Relaxed structures: Ba2Sc2O5

In Ba2Sc2O5, one Ba atom in 8 was replaced by Sr, Cs or Pb. All runs used one cell of 36 atoms, in which the atoms and the lattice relaxed.

Ba2Sc2O5 (Pbam), relaxed in r2SCAN:
{"group": "Pbam", "cell": {"a": 5.967, "b": 11.806, "c": 3.997}, "sites": [["Ba", "4g", 0.2345, 0.1264, 0], ["O", "2b", 0, 0, 0.5], ["O", "4g", 0.1927, 0.4013, 0], ["O", "4h", 0.0203, 0.7419, 0.5], ["Sc", "4h", 0.2365, 0.8675, 0.5]]}

Ba2Sc2O5 (Pbam), relaxed in r2SCAN+rVV10:
{"group": "Pbam", "cell": {"a": 5.94, "b": 11.75, "c": 3.988}, "sites": [["Ba", "4g", 0.2324, 0.127, 0], ["O", "2b", 0, 0, 0.5], ["O", "4g", 0.1914, 0.4015, 0], ["O", "4h", 0.0224, 0.7416, 0.5], ["Sc", "4h", 0.2386, 0.868, 0.5]]}

Sr substituting for Ba in Ba2Sc2O5 (Pbam), 1 in 8, relaxed in r2SCAN:
36
Lattice="-5.9495 0.0131 -3.9879 5.9495 -0.0131 -3.9879 0.026 -11.7495 0" pbc="T T T"
O 2.803 -8.988 -6.073
O 0.078 -11.698 -6.04
Sc -1.393 -10.198 -5.994
O -0.152 -8.685 -6.009
Sc 1.563 -7.463 -6.01
O -2.958 -5.881 -5.969
Sc -1.552 -4.316 -5.978
O 0.134 -3.009 -6.003
O -2.838 -2.829 -5.966
Sc 1.435 -1.533 -5.996
O -1.779 -10.616 -3.988
O 4.089 -10.595 -3.988
Sr -4.456 -10.319 -3.988
Ba 1.393 -10.256 -3.988
Ba -1.566 -7.375 -3.988
Ba 4.358 -7.369 -3.988
O 1.196 -7.092 -3.988
O -4.827 -6.984 -3.988
O -1.101 -4.716 -3.988
O 4.795 -4.715 -3.988
Ba -4.36 -4.381 -3.988
Ba 1.602 -4.397 -3.988
Ba -1.358 -1.483 -3.988
Ba 4.567 -1.491 -3.988
O 1.813 -1.17 -3.988
O -4.059 -1.071 -3.988
Sc -1.393 -10.198 -1.982
O -0.152 -8.685 -1.966
Sc 1.563 -7.463 -1.966
O -2.958 -5.881 -2.006
Sc -1.552 -4.316 -1.998
O 0.134 -3.009 -1.973
O -2.838 -2.829 -2.009
Sc 1.435 -1.533 -1.979
O 0.078 -11.698 -1.936
O 2.803 -8.988 -1.903

Sr substituting for Ba in Ba2Sc2O5 (Pbam), 1 in 8, relaxed in PBEsol:
36
Lattice="-5.9065 0.0126 -3.9512 5.9065 -0.0126 -3.9512 0.025 -11.6696 0" pbc="T T T"
O 0.077 -11.619 -5.986
O 2.772 -8.928 -6.018
O -0.164 -8.621 -5.953
Sc 1.542 -7.405 -5.955
Sc -1.392 -10.134 -5.941
O -2.938 -5.84 -5.913
Sc -1.532 -4.294 -5.922
O 0.141 -2.989 -5.947
O -2.809 -2.809 -5.911
Sc 1.433 -1.518 -5.941
O -1.782 -10.56 -3.951
O 4.033 -10.541 -3.951
Sr -4.414 -10.254 -3.951
Ba 1.381 -10.186 -3.951
Ba -1.553 -7.325 -3.951
Ba 4.326 -7.316 -3.951
O 1.168 -7.026 -3.951
O -4.818 -6.915 -3.951
O -1.07 -4.703 -3.951
O 4.78 -4.699 -3.951
Ba -4.33 -4.35 -3.951
Ba 1.592 -4.369 -3.951
Ba -1.347 -1.474 -3.951
Ba 4.532 -1.481 -3.951
O -4.007 -1.052 -3.951
O 1.82 -1.146 -3.951
Sc -1.392 -10.134 -1.962
O -2.938 -5.84 -1.989
Sc -1.532 -4.294 -1.98
O 0.141 -2.989 -1.956
O -2.809 -2.809 -1.992
Sc 1.433 -1.518 -1.961
O 0.077 -11.619 -1.916
O 2.772 -8.928 -1.885
O -0.164 -8.621 -1.949
Sc 1.542 -7.405 -1.947

Sr substituting for Ba in Ba2Sc2O5 (Pbam), 1 in 8, relaxed in r2SCAN+rVV10:
36
Lattice="-5.9216 0.0131 -3.9798 5.9216 -0.0131 -3.9798 0.026 -11.6916 0" pbc="T T T"
O 2.777 -8.946 -6.061
O 0.076 -11.641 -6.028
Sc -1.401 -10.154 -5.982
O -0.163 -8.641 -6
Sc 1.543 -7.419 -5.998
O -2.944 -5.852 -5.957
Sc -1.531 -4.301 -5.966
O 0.148 -2.999 -5.989
O -2.81 -2.81 -5.953
Sc 1.442 -1.519 -5.985
O -1.777 -10.565 -3.98
O 4.06 -10.546 -3.98
Sr -4.455 -10.257 -3.98
Ba 1.373 -10.197 -3.98
Ba -1.57 -7.346 -3.98
Ba 4.324 -7.341 -3.98
O 1.181 -7.054 -3.98
O -4.813 -6.946 -3.98
O -1.087 -4.697 -3.98
O 4.781 -4.694 -3.98
Ba -4.326 -4.351 -3.98
Ba 1.607 -4.368 -3.98
Ba -1.338 -1.482 -3.98
Ba 4.557 -1.491 -3.98
O 1.812 -1.162 -3.98
O -4.033 -1.062 -3.98
Sc -1.401 -10.154 -1.978
O -0.163 -8.641 -1.96
Sc 1.543 -7.419 -1.962
O -2.944 -5.852 -2.002
Sc -1.531 -4.301 -1.994
O 0.148 -2.999 -1.97
O -2.81 -2.81 -2.006
Sc 1.442 -1.519 -1.975
O 0.076 -11.641 -1.931
O 2.777 -8.946 -1.899

Cs substituting for Ba in Ba2Sc2O5 (Pbam), 1 in 8, spin-polarized, relaxed in r2SCAN:
36
Lattice="-6.0031 -0.0437 -4.003 6.0031 0.0437 -4.003 -0.0864 -11.9235 0" pbc="T T T"
Sc -1.42 -10.299 -6.037
Sc 1.573 -7.529 -6.006
O 2.942 -5.907 -5.991
Sc -1.654 -4.39 -6.008
O 0.052 -3.114 -5.951
O -2.942 -2.901 -6.04
Sc 1.333 -1.627 -5.986
O 2.956 -8.92 -5.907
O -0.119 -8.82 -5.946
O -0.128 -0.104 -5.949
O -1.715 -10.678 -4.003
O 4.101 -10.747 -4.003
Cs -4.587 -10.461 -4.003
Ba 1.387 -10.36 -4.003
Ba -1.607 -7.48 -4.003
Ba 4.414 -7.404 -4.003
O -4.854 -7.135 -4.003
O 1.133 -7.096 -4.003
O -1.264 -4.792 -4.003
O 4.797 -4.732 -4.003
Ba -4.47 -4.485 -4.003
Ba 1.525 -4.482 -4.003
Ba -1.504 -1.54 -4.003
Ba 4.54 -1.478 -4.003
O -4.326 -1.429 -4.003
O 1.777 -1.134 -4.003
O 2.956 -8.92 -2.099
O -0.119 -8.82 -2.06
O 0.052 -3.114 -2.055
O -0.128 -0.104 -2.057
Sc -1.42 -10.299 -1.968
Sc 1.573 -7.529 -2
O 2.942 -5.907 -2.015
Sc -1.654 -4.39 -1.998
O -2.942 -2.901 -1.966
Sc 1.333 -1.627 -2.02

Cs substituting for Ba in Ba2Sc2O5 (Pbam), 1 in 8, spin-polarized, relaxed in PBEsol:
36
Lattice="-5.9578 -0.0351 -3.9632 5.9578 0.0351 -3.9632 -0.0693 -11.8366 0" pbc="T T T"
Sc -1.407 -10.236 -5.969
Sc -1.625 -4.36 -5.95
O -2.909 -2.879 -5.988
O -0.114 -8.757 -5.877
Sc 1.563 -7.471 -5.943
O 2.928 -5.869 -5.93
O 0.067 -3.093 -5.892
Sc 1.335 -1.604 -5.926
O -0.128 -0.11 -5.895
O 2.939 -8.857 -5.836
O 4.059 -10.693 -3.963
O -1.726 -10.619 -3.963
Cs -4.55 -10.369 -3.963
Ba 1.39 -10.291 -3.963
Ba -1.584 -7.427 -3.963
Ba 4.395 -7.363 -3.963
O -4.826 -7.064 -3.963
O 1.109 -7.021 -3.963
O -1.228 -4.779 -3.963
O 4.795 -4.73 -3.963
Ba -4.431 -4.442 -3.963
Ba 1.514 -4.444 -3.963
Ba -1.487 -1.511 -3.963
Ba 4.507 -1.463 -3.963
O -4.248 -1.392 -3.963
O 1.792 -1.104 -3.963
O 2.939 -8.857 -2.091
Sc -1.407 -10.236 -1.958
O -0.114 -8.757 -2.049
Sc 1.563 -7.471 -1.984
O 2.928 -5.869 -1.996
Sc -1.625 -4.36 -1.976
O 0.067 -3.093 -2.035
Sc 1.335 -1.604 -2
O -0.128 -0.11 -2.032
O -2.909 -2.879 -1.938

Cs substituting for Ba in Ba2Sc2O5 (Pbam), 1 in 8, spin-polarized, relaxed in r2SCAN+rVV10:
36
Lattice="-5.9747 -0.0441 -3.9907 5.9747 0.0441 -3.9907 -0.0872 -11.872 0" pbc="T T T"
Sc -1.428 -10.26 -6.022
Sc 1.551 -7.49 -5.988
O 2.932 -5.884 -5.973
Sc -1.632 -4.38 -5.99
O -2.918 -2.889 -6.022
Sc 1.341 -1.612 -5.966
O 2.926 -8.888 -5.89
O -0.134 -8.778 -5.928
O 0.062 -3.099 -5.933
O -0.125 -0.1 -5.926
O 4.07 -10.709 -3.991
O -1.722 -10.646 -3.991
Cs -4.579 -10.409 -3.991
Ba 1.369 -10.309 -3.991
Ba -1.614 -7.448 -3.991
Ba 4.383 -7.374 -3.991
O -4.845 -7.098 -3.991
O 1.116 -7.061 -3.991
O -1.244 -4.775 -3.991
O 4.787 -4.714 -3.991
Ba -4.438 -4.46 -3.991
Ba 1.528 -4.456 -3.991
Ba -1.489 -1.546 -3.991
Ba 4.531 -1.482 -3.991
O -4.294 -1.413 -3.991
O 1.781 -1.123 -3.991
O 2.926 -8.888 -2.092
O -0.134 -8.778 -2.053
O -0.125 -0.1 -2.055
Sc -1.428 -10.26 -1.959
Sc 1.551 -7.49 -1.994
O 2.932 -5.884 -2.008
Sc -1.632 -4.38 -1.992
O 0.062 -3.099 -2.048
O -2.918 -2.889 -1.96
Sc 1.341 -1.612 -2.016

Pb substituting for Ba in Ba2Sc2O5 (Pbam), 1 in 8, relaxed in r2SCAN:
36
Lattice="-5.9645 0.0119 -3.997 5.9645 -0.0119 -3.997 0.0235 -11.7574 0" pbc="T T T"
O 2.829 -8.996 -6.056
Sc -1.348 -10.204 -6.048
Sc 1.562 -7.474 -6.027
O -2.972 -5.886 -5.978
Sc -1.572 -4.315 -5.991
O 0.136 -3.026 -6.019
O -2.863 -2.83 -5.972
Sc 1.419 -1.539 -5.993
O -0.036 -0.021 -5.956
O -0.178 -8.645 -5.948
O -1.858 -10.606 -3.997
O 4.09 -10.601 -3.997
Pb -4.18 -10.329 -3.997
Ba 1.406 -10.26 -3.997
Ba -1.563 -7.359 -3.997
Ba 4.373 -7.361 -3.997
O 1.234 -7.086 -3.997
O -4.854 -6.974 -3.997
O -1.117 -4.704 -3.997
O 4.781 -4.705 -3.997
Ba -4.384 -4.391 -3.997
Ba 1.603 -4.412 -3.997
Ba -1.372 -1.501 -3.997
Ba 4.58 -1.487 -3.997
O 1.831 -1.177 -3.997
O -4.089 -1.038 -3.997
O -0.178 -8.645 -2.046
Sc 1.562 -7.474 -1.967
O -2.972 -5.886 -2.016
Sc -1.572 -4.315 -2.003
O 0.136 -3.026 -1.975
O -2.863 -2.83 -2.022
Sc 1.419 -1.539 -2.001
O -0.036 -0.021 -2.038
Sc -1.348 -10.204 -1.946
O 2.829 -8.996 -1.938

Pb substituting for Ba in Ba2Sc2O5 (Pbam), 1 in 8, relaxed in PBEsol:
36
Lattice="-5.9198 0.013 -3.9591 5.9198 -0.013 -3.9591 0.0256 -11.6802 0" pbc="T T T"
Sc -1.35 -10.14 -5.986
O 2.803 -8.933 -5.989
Sc 1.542 -7.418 -5.97
O 0.144 -3.006 -5.959
O -0.186 -8.586 -5.895
O -2.952 -5.844 -5.921
Sc -1.549 -4.294 -5.932
O -2.829 -2.81 -5.913
Sc 1.423 -1.526 -5.936
O -0.026 -0.017 -5.906
O 4.042 -10.556 -3.959
O -1.844 -10.548 -3.959
Pb -4.193 -10.268 -3.959
Ba 1.399 -10.194 -3.959
Ba -1.551 -7.315 -3.959
Ba 4.34 -7.312 -3.959
O 1.2 -7.019 -3.959
O -4.839 -6.909 -3.959
O -1.083 -4.695 -3.959
O 4.769 -4.692 -3.959
Ba -4.351 -4.361 -3.959
Ba 1.592 -4.386 -3.959
Ba -1.356 -1.487 -3.959
Ba 4.547 -1.48 -3.959
O 1.839 -1.154 -3.959
O -4.036 -1.026 -3.959
O -0.186 -8.586 -2.024
O -2.952 -5.844 -1.997
Sc -1.549 -4.294 -1.986
O 0.144 -3.006 -1.96
O -2.829 -2.81 -2.005
Sc 1.423 -1.526 -1.983
O -0.026 -0.017 -2.012
Sc -1.35 -10.14 -1.933
O 2.803 -8.933 -1.929
Sc 1.542 -7.418 -1.948

Pb substituting for Ba in Ba2Sc2O5 (Pbam), 1 in 8, relaxed in r2SCAN+rVV10:
36
Lattice="-5.9347 0.0129 -3.9874 5.9347 -0.0129 -3.9874 0.0256 -11.7024 0" pbc="T T T"
Sc -1.356 -10.161 -6.03
O 2.805 -8.956 -6.04
Sc 1.542 -7.433 -6.013
O -2.958 -5.856 -5.965
Sc -1.549 -4.302 -5.977
O 0.149 -3.015 -6.002
O -2.832 -2.811 -5.957
Sc 1.429 -1.527 -5.978
O -0.188 -8.603 -5.936
O -0.027 -0.016 -5.948
O -1.853 -10.56 -3.987
O 4.06 -10.559 -3.987
Pb -4.194 -10.283 -3.987
Ba 1.387 -10.204 -3.987
Ba -1.569 -7.332 -3.987
Ba 4.34 -7.337 -3.987
O 1.218 -7.05 -3.987
O -4.837 -6.935 -3.987
O -1.101 -4.687 -3.987
O 4.768 -4.686 -3.987
Ba -4.348 -4.362 -3.987
Ba 1.607 -4.386 -3.987
Ba -1.351 -1.499 -3.987
Ba 4.571 -1.487 -3.987
O 1.83 -1.17 -3.987
O -4.06 -1.031 -3.987
O -0.188 -8.603 -2.039
Sc 1.542 -7.433 -1.962
O -2.958 -5.856 -2.01
Sc -1.549 -4.302 -1.998
O 0.149 -3.015 -1.972
O -2.832 -2.811 -2.018
Sc 1.429 -1.527 -1.997
O -0.027 -0.016 -2.027
Sc -1.356 -10.161 -1.944
O 2.805 -8.956 -1.935
